Relaxed structures: Li2HgGeS2Se2

Biaxial strain was applied to Li2HgGeS2Se2 in the (001) plane. Positive strain is tensile. Indices refer to the conventional cell of the ordered crystal (Fmm2). On the tetragonal axes of the simpler crystal in which S and Se aren't told apart, (001) is of the type {001}. The atoms and the rest of the lattice relaxed, so that the only stress is the imposed one.

Li2HgGeS2Se2 (Fmm2), -2% biaxial strain in the (001) plane, relaxed in HSE06:
{"group": "Fmm2", "cell": {"a": 7.795, "b": 7.962, "c": 11.626}, "sites": [["Ge", "4a", 0, 0, 0.734], ["Hg", "4a", 0, 0, 0.2365], ["Li", "8b", 0.25, 0.25, 0.4995], ["S", "8d", 0.2229, 0, 0.6142], ["Se", "8c", 0, 0.2266, 0.8631]]}

Li2HgGeS2Se2 (Fmm2), -2% biaxial strain in the (001) plane, relaxed in PBEsol:
{"group": "Fmm2", "cell": {"a": 7.736, "b": 7.928, "c": 11.537}, "sites": [["Ge", "4a", 0, 0, 0.2649], ["Hg", "4a", 0, 0, 0.7655], ["Li", "8b", 0.25, 0.25, 0.5], ["S", "8d", 0.2238, 0, 0.3874], ["Se", "8c", 0, 0.2288, 0.1355]]}

Li2HgGeS2Se2 (Fmm2), -2% biaxial strain in the (001) plane, relaxed in r2SCAN:
{"group": "Fmm2", "cell": {"a": 7.815, "b": 7.979, "c": 11.576}, "sites": [["Ge", "4a", 0, 0, 0.266], ["Hg", "4a", 0, 0, 0.7635], ["Li", "8b", 0.25, 0.25, 0.0006], ["S", "8d", 0.2223, 0, 0.3865], ["Se", "8c", 0, 0.2262, 0.1362]]}

Li2HgGeS2Se2 (Fmm2), -1% biaxial strain in the (001) plane, relaxed in HSE06:
{"group": "Fmm2", "cell": {"a": 7.874, "b": 8.043, "c": 11.493}, "sites": [["Ge", "4a", 0, 0, 0.2665], ["Hg", "4a", 0, 0, 0.7628], ["Li", "8b", 0.25, 0.25, 0.0004], ["S", "8d", 0.2227, 0, 0.3862], ["Se", "8c", 0, 0.2262, 0.1368]]}

Li2HgGeS2Se2 (Fmm2), -1% biaxial strain in the (001) plane, relaxed in PBEsol:
{"group": "Fmm2", "cell": {"a": 7.815, "b": 8.009, "c": 11.392}, "sites": [["Ge", "4a", 0, 0, 0.2653], ["Hg", "4a", 0, 0, 0.7651], ["Li", "8b", 0.25, 0.25, 0.4998], ["S", "8d", 0.2236, 0, 0.3879], ["Se", "8c", 0, 0.2284, 0.1352]]}

Li2HgGeS2Se2 (Fmm2), -1% biaxial strain in the (001) plane, relaxed in r2SCAN:
{"group": "Fmm2", "cell": {"a": 7.895, "b": 8.061, "c": 11.437}, "sites": [["Ge", "4a", 0, 0, 0.7335], ["Hg", "4a", 0, 0, 0.2373], ["Li", "8b", 0.25, 0.25, 0.4995], ["S", "8d", 0.2221, 0, 0.613], ["Se", "8c", 0, 0.2257, 0.864]]}

Li2HgGeS2Se2 (Fmm2), +1% biaxial strain in the (001) plane, relaxed in HSE06:
{"group": "Fmm2", "cell": {"a": 8.034, "b": 8.205, "c": 11.215}, "sites": [["Ge", "4a", 0, 0, 0.7325], ["Hg", "4a", 0, 0, 0.2388], ["Li", "8b", 0.25, 0.25, 0.5], ["S", "8d", 0.222, 0, 0.6128], ["Se", "8c", 0, 0.2253, 0.8636]]}

Li2HgGeS2Se2 (Fmm2), +1% biaxial strain in the (001) plane, relaxed in PBEsol:
{"group": "Fmm2", "cell": {"a": 7.973, "b": 8.17, "c": 11.087}, "sites": [["Ge", "4a", 0, 0, 0.734], ["Hg", "4a", 0, 0, 0.2358], ["Li", "8b", 0.25, 0.25, 0.0007], ["S", "8d", 0.2231, 0, 0.6109], ["Se", "8c", 0, 0.2277, 0.8655]]}

Li2HgGeS2Se2 (Fmm2), +1% biaxial strain in the (001) plane, relaxed in r2SCAN:
{"group": "Fmm2", "cell": {"a": 8.054, "b": 8.224, "c": 11.145}, "sites": [["Ge", "4a", 0, 0, 0.2676], ["Hg", "4a", 0, 0, 0.761], ["Li", "8b", 0.25, 0.25, 0.0001], ["S", "8d", 0.2214, 0, 0.3881], ["Se", "8c", 0, 0.2247, 0.1355]]}

Li2HgGeS2Se2 (Fmm2), +2% biaxial strain in the (001) plane, relaxed in HSE06:
{"group": "Fmm2", "cell": {"a": 8.113, "b": 8.287, "c": 11.071}, "sites": [["Ge", "4a", 0, 0, 0.2681], ["Hg", "4a", 0, 0, 0.7603], ["Li", "8b", 0.25, 0.25, 0.4998], ["S", "8d", 0.2216, 0, 0.3878], ["Se", "8c", 0, 0.2249, 0.1362]]}

Li2HgGeS2Se2 (Fmm2), +2% biaxial strain in the (001) plane, relaxed in PBEsol:
{"group": "Fmm2", "cell": {"a": 8.052, "b": 8.251, "c": 10.927}, "sites": [["Ge", "4a", 0, 0, 0.7335], ["Hg", "4a", 0, 0, 0.2363], ["Li", "8b", 0.25, 0.25, 0.001], ["S", "8d", 0.2227, 0, 0.6102], ["Se", "8c", 0, 0.2273, 0.8659]]}

Li2HgGeS2Se2 (Fmm2), +2% biaxial strain in the (001) plane, relaxed in r2SCAN:
{"group": "Fmm2", "cell": {"a": 8.134, "b": 8.305, "c": 10.993}, "sites": [["Ge", "4a", 0, 0, 0.2683], ["Hg", "4a", 0, 0, 0.7599], ["Li", "8b", 0.25, 0.25, 0.4999], ["S", "8d", 0.221, 0, 0.3888], ["Se", "8c", 0, 0.2243, 0.1352]]}

Li2HgGeS2Se2 (Fmm2), +2% biaxial strain in the (001) plane, other dimensions held, relaxed in HSE06:
{"group": "Fmm2", "cell": {"a": 8.113, "b": 8.287, "c": 11.356}, "sites": [["Ge", "4a", 0, 0, 0.2681], ["Hg", "4a", 0, 0, 0.7598], ["Li", "8b", 0.25, 0.25, 0.0001], ["S", "8d", 0.2214, 0, 0.3857], ["Se", "8c", 0, 0.2246, 0.1383]]}

Li2HgGeS2Se2 (Fmm2), +2% biaxial strain in the (001) plane, other dimensions held, relaxed in PBEsol:
{"group": "Fmm2", "cell": {"a": 8.052, "b": 8.251, "c": 11.242}, "sites": [["Ge", "4a", 0, 0, 0.7333], ["Hg", "4a", 0, 0, 0.2373], ["Li", "8b", 0.25, 0.25, 0.0005], ["S", "8d", 0.2228, 0, 0.6126], ["Se", "8c", 0, 0.2268, 0.8635]]}

Li2HgGeS2Se2 (Fmm2), +2% biaxial strain in the (001) plane, other dimensions held, relaxed in r2SCAN:
{"group": "Fmm2", "cell": {"a": 8.134, "b": 8.305, "c": 11.293}, "sites": [["Ge", "4a", 0, 0, 0.2685], ["Hg", "4a", 0, 0, 0.759], ["Li", "8b", 0.25, 0.25, 0.0002], ["S", "8d", 0.2209, 0, 0.3867], ["Se", "8c", 0, 0.2238, 0.1374]]}
